Tetragonal Rh3Cu2In from first principles

Rh3Cu2In was built from Rh3Zn2In (P4/mmm) by replacing Zn by Cu.

Structure relaxed by r2SCAN in our DFT code. Also run on that structure: the hybrid HSE06 (our DFT code).

Computing times, on virtual CPUs of a shared AMD EPYC server
Method | k-points | One run
r2SCAN (our DFT code) | 13×13×4 | 1.7 min on 1 CPU
MS-PBEl (VASP) | 13×13×4 | not given
r2SCAN+D3(BJ) (our DFT code) | 13×13×4 | 57 s on 1 CPU
HSE06 (our DFT code) | 11×11×3 | 89 s on 8 CPUs
HSE12s (our DFT code) | 11×11×3 | 57 s on 8 CPUs
One run is the wall time to compute the 6-atom cell from scratch, at fixed geometry with those k-points, plus any analysis of its bands, orbitals and charges, which differs between methods.

r2SCAN tends to overstate a metal's moments. The plasma energy is the unscreened one, from the bands' slopes on the Fermi surface, which was sampled on a fine grid of its own, and not on the k-mesh. It is not the plasmon's energy, which is shifted by transitions between bands. Among metals that have been measured, Drude fits to optical data mostly come within 10% of such values for simple and noble metals. They are up to about 40% lower for transition metals and their compounds, and lower still for strongly correlated ones. The mean over directions is a root mean square. HSE06 tends to make a metal's bands too wide and its moments too large, so a GGA is often nearer to measurement. Bulk Rh3Cu2In was computed with parallel spins. At its relaxed geometry under PBEsol, one antiparallel start ends within 15 meV per magnetic atom, so the true order is left open. That test may not hold for r2SCAN, which finds much larger moments.

{"space_group": "P4/mmm (No. 123)", "abc_angstrom": [3.067, 3.067, 8.92], "angles": [90, 90, 90], "sites": [["Cu", "2h", 0.5, 0.5, 0.1523], ["Rh", "1a", 0, 0, 0], ["Rh", "2g", 0, 0, 0.3128], ["In", "1d", 0.5, 0.5, 0.5]]}

Property | r2SCAN | HSE06
Formation energy (eV/atom) | −0.076 | n/a
Spin moment per atom (μB) | 0.29 | 0.35
Volume per atom (Å³) | 13.99 | n/a
Drude plasma energy (mean over directions), in eV | 5.04 | n/a

It has no band gap in r2SCAN, and the states at the Fermi level are mainly Rh d. It has none in HSE06 or HSE12s either. All-electron PBEsol in the program FLEUR disagrees on the spin moment per atom, giving 0.07 μB.

At 0 K, PBEsol in our DFT code finds no imaginary vibration at the zone centre, though the machine-learned potential PET-OMat-S finds it unstable, with imaginary vibration in a supercell of 24 atoms (down to 29i cm⁻¹).